Crystal record: GaBNSb (P3m1)

The starting structure is that of GaN (P6_3mc), with half of the Ga replaced by B and half of the N replaced by Sb in one ordered arrangement.

How was it computed?
Structure relaxed by PBEsol in the program VASP. Relaxed separately: the machine-learned potential PET-MAD-S 1.6.

Computing times, on virtual CPUs of a shared server
Method | k-points | One run
PBEsol (VASP) | 12×12×6 | 57 s on 1 CPU
PET-MAD-S 1.6 | n/a | under 1 s on 1 CPU
One run is the wall time to compute the 4-atom cell from scratch, at fixed geometry with those k-points, plus any analysis of its bands, orbitals and charges, which differs between methods.

The density of states is a broadened average over interpolated bands, and can be 20% or more from the value at the Fermi level itself.

Where are the atoms?
data_GaBNSb
_symmetry_space_group_name_H-M 'P3m1'
_symmetry_Int_Tables_number 156
_cell_length_a 3.446
_cell_length_b 3.446
_cell_length_c 5.833
_cell_angle_alpha 90
_cell_angle_beta 90
_cell_angle_gamma 120
loop_
_atom_site_label
_atom_site_fract_x
_atom_site_fract_y
_atom_site_fract_z
B1 0.3333 0.6667 0.9279
N1 0.3333 0.6667 0.6614
Ga1 0 0 0.5585
Sb1 0 0 0.1023

What does the calculation predict?
Formation energy (eV/atom): PBEsol gives 0.055, PET-MAD-S 1.6 gives 0.043
Volume per atom (Å³): PBEsol gives 15.00, PET-MAD-S 1.6 gives 15.19
Bulk modulus (GPa): PET-MAD-S 1.6 gives 99
Density of states at E_F (states/eV per atom): PBEsol gives 0.14
Highest phonon at Γ (cm⁻¹): PBEsol gives 841, PET-MAD-S 1.6 gives 841

It has no band gap in PBEsol.

What is known of its stability?
At 0 K, PBEsol finds no imaginary vibration at the zone centre. In PBEsol it is unstable against its elements.